Relaxed structures: Mn2SCl2

One point defect at a time was put into Mn2SCl2: Cl-on-S antisite; Cl vacancy; Mn vacancy. The perfect cell has 30 atoms. Its lattice was held, and the atoms relaxed.

A neutral Cl-on-S antisite in Mn2SCl2 (C2/m), 30-atom cell, spin-polarized, relaxed in r2SCAN+rVV10:
{"group": "P-1", "cell": {"a": 7.289, "b": 9.514, "c": 9.651, "alpha": 85.97, "beta": 79.27, "gamma": 67.57}, "sites": [["Cl", "1b", 0, 0, 0.5], ["Cl", "2i", 0.0584, 0.3243, 0.6096], ["Cl", "2i", 0.1079, 0.6758, 0.7167], ["Cl", "2i", 0.2253, 0.3271, 0.9439], ["Cl", "2i", 0.2789, 0.668, 0.0467], ["Cl", "2i", 0.3873, 0.3391, 0.2711], ["Cl", "2i", 0.4341, 0.677, 0.3917], ["Mn", "2i", 0.027, 0.1686, 0.056], ["Mn", "2i", 0.149, 0.8203, 0.2623], ["Mn", "2i", 0.2054, 0.1785, 0.3816], ["Mn", "2i", 0.3263, 0.8217, 0.6195], ["Mn", "2i", 0.3594, 0.169, 0.7225], ["Mn", "2i", 0.474, 0.8365, 0.9468], ["S", "1f", 0.5, 0, 0.5], ["S", "2i", 0.1667, 0.9995, 0.8313], ["S", "2i", 0.3289, 0.0003, 0.1711]]}

A neutral Cl-on-S antisite in Mn2SCl2 (C2/m), 30-atom cell, spin-polarized, relaxed in rVV10:
{"group": "P-1", "cell": {"a": 7.326, "b": 9.487, "c": 9.704, "alpha": 86.01, "beta": 79.33, "gamma": 67.45}, "sites": [["Cl", "1b", 0, 0, 0.5], ["Cl", "2i", 0.0569, 0.3284, 0.6097], ["Cl", "2i", 0.1099, 0.6731, 0.7162], ["Cl", "2i", 0.2234, 0.3305, 0.9438], ["Cl", "2i", 0.2815, 0.6649, 0.0462], ["Cl", "2i", 0.3845, 0.3439, 0.2703], ["Cl", "2i", 0.4351, 0.6741, 0.392], ["Mn", "2i", 0.0249, 0.1704, 0.0557], ["Mn", "2i", 0.1502, 0.8174, 0.2615], ["Mn", "2i", 0.2056, 0.1817, 0.3811], ["Mn", "2i", 0.3312, 0.819, 0.6211], ["Mn", "2i", 0.3578, 0.1712, 0.7218], ["Mn", "2i", 0.476, 0.8378, 0.9478], ["S", "1f", 0.5, 0, 0.5], ["S", "2i", 0.1676, 0.9995, 0.8317], ["S", "2i", 0.328, 0.0005, 0.1718]]}

A neutral Cl vacancy in Mn2SCl2 (C2/m), 30-atom cell, spin-polarized, relaxed in r2SCAN+rVV10:
29
Lattice="3.6525 -6.3074 -0.0053 -1.8262 3.1455 -8.7915 7.3049 6.3074 0.0053" pbc="T T T"
S 3.571 6.252 -8.757
S 3.726 0.01 -8.701
Mn 5.486 5.275 -7.362
Mn 1.803 -1.033 -7.35
Mn -0.004 2.096 -7.323
Mn 3.685 2.143 -7.282
Mn 7.275 2.106 -7.332
Mn 1.837 5.218 -7.184
Cl 7.32 4.215 -5.963
Cl 5.468 7.353 -5.951
Cl 3.608 -2.128 -5.913
Cl 1.823 1.044 -5.931
Cl 5.491 1.06 -5.879
Cl 3.68 4.19 -5.884
Cl 3.704 -4.183 -2.88
Cl 5.428 -1.071 -2.894
Cl 3.6 2.057 -2.882
Cl 7.306 2.159 -2.897
Cl 5.521 5.236 -2.909
Mn 7.308 -2.086 -1.525
Mn 5.469 1.04 -1.51
Mn 9.135 1.04 -1.54
Mn 3.826 -2.194 -1.337
Mn 1.843 1.208 -1.336
Mn 7.127 4.108 -1.345
S 1.832 -3.117 -0.101
S 0.045 -0.026 -0.108
S 3.616 -0.038 -0.063
S 7.308 0.015 -0.032

A neutral Cl vacancy in Mn2SCl2 (C2/m), 30-atom cell, spin-polarized, relaxed in rVV10:
29
Lattice="3.6744 -6.3378 -0.0097 -1.8372 3.1546 -8.7569 7.3489 6.3378 0.0097" pbc="T T T"
S 3.753 -0.003 -8.666
S 3.582 6.272 -8.722
Mn 1.805 -1.011 -7.301
Mn -0.002 2.109 -7.281
Mn 7.308 2.132 -7.282
Mn 5.52 5.315 -7.346
Mn 3.71 2.17 -7.25
Mn 1.853 5.24 -7.108
Cl 3.627 -2.141 -5.867
Cl 1.84 1.057 -5.874
Cl 7.368 4.239 -5.911
Cl 5.497 7.388 -5.902
Cl 5.519 1.063 -5.83
Cl 3.705 4.207 -5.83
Cl 3.722 -4.2 -2.901
Cl 5.455 -1.08 -2.915
Cl 3.612 2.054 -2.899
Cl 7.361 2.181 -2.913
Cl 5.558 5.249 -2.933
Mn 7.349 -2.102 -1.571
Mn 9.197 1.025 -1.565
Mn 5.505 1.048 -1.524
Mn 3.855 -2.23 -1.323
Mn 1.851 1.208 -1.314
Mn 7.17 4.112 -1.319
S 1.847 -3.144 -0.098
S 3.632 -0.059 -0.086
S 0.053 -0.044 -0.13
S 7.353 0.012 -0.039

A neutral Mn vacancy in Mn2SCl2 (C2/m), 30-atom cell, spin-polarized, relaxed in r2SCAN+rVV10:
29
Lattice="3.6525 -6.3074 -0.0053 -1.8262 3.1455 -8.7915 7.3049 6.3074 0.0053" pbc="T T T"
S 5.463 3.228 -8.789
Mn 3.585 2.055 -7.263
Mn 7.295 2.181 -7.278
Mn 0.032 2.156 -7.171
Mn 1.725 5.222 -7.244
Mn 5.68 5.166 -7.113
Cl 3.648 -2.103 -5.963
Cl 1.811 1.044 -5.999
Cl 3.669 4.227 -5.968
Cl 5.474 1.051 -5.933
Cl 7.386 4.13 -5.881
Cl 5.426 7.305 -5.917
Cl 3.68 2.056 -2.961
Cl 3.621 -4.233 -2.858
Cl 1.861 -1.075 -2.942
Cl 5.626 -1.094 -2.864
Cl 7.313 2.23 -2.81
Cl 5.469 5.178 -2.79
Mn 1.86 1.018 -1.551
Mn 3.603 -2.126 -1.458
Mn 7.294 -2.109 -1.466
Mn 5.439 1.067 -1.473
Mn 7.309 4.2 -1.463
Mn 9.16 1.089 -1.363
S 5.614 -3.071 -0.157
S 3.658 -0.008 -0.061
S 5.283 3.228 -0.082
S 8.959 3.264 -0.066
S 7.33 6.111 -0.108

A neutral Mn vacancy in Mn2SCl2 (C2/m), 30-atom cell, spin-polarized, relaxed in rVV10:
29
Lattice="3.6744 -6.3378 -0.0097 -1.8372 3.1546 -8.7569 7.3489 6.3378 0.0097" pbc="T T T"
S 5.512 3.263 -8.749
Mn 7.323 2.247 -7.253
Mn 3.583 2.036 -7.207
Mn 1.724 5.258 -7.213
Mn 0.014 2.192 -7.114
Mn 5.77 5.173 -7.048
Cl 3.676 -2.095 -5.916
Cl 1.792 1.036 -5.948
Cl 5.516 1.057 -5.894
Cl 3.706 4.236 -5.944
Cl 5.441 7.326 -5.888
Cl 7.473 4.158 -5.806
Cl 1.897 -1.087 -2.97
Cl 3.692 2.028 -3
Cl 3.639 -4.27 -2.874
Cl 5.679 -1.093 -2.876
Cl 7.352 2.239 -2.82
Cl 5.502 5.186 -2.794
Mn 1.876 1.008 -1.565
Mn 3.612 -2.143 -1.466
Mn 7.335 -2.119 -1.471
Mn 5.455 1.093 -1.469
Mn 7.351 4.198 -1.447
Mn 9.229 1.095 -1.333
S 5.645 -3.08 -0.17
S 3.685 -0.014 -0.064
S 5.276 3.236 -0.089
S 9.006 3.267 -0.065
S 7.38 6.126 -0.113
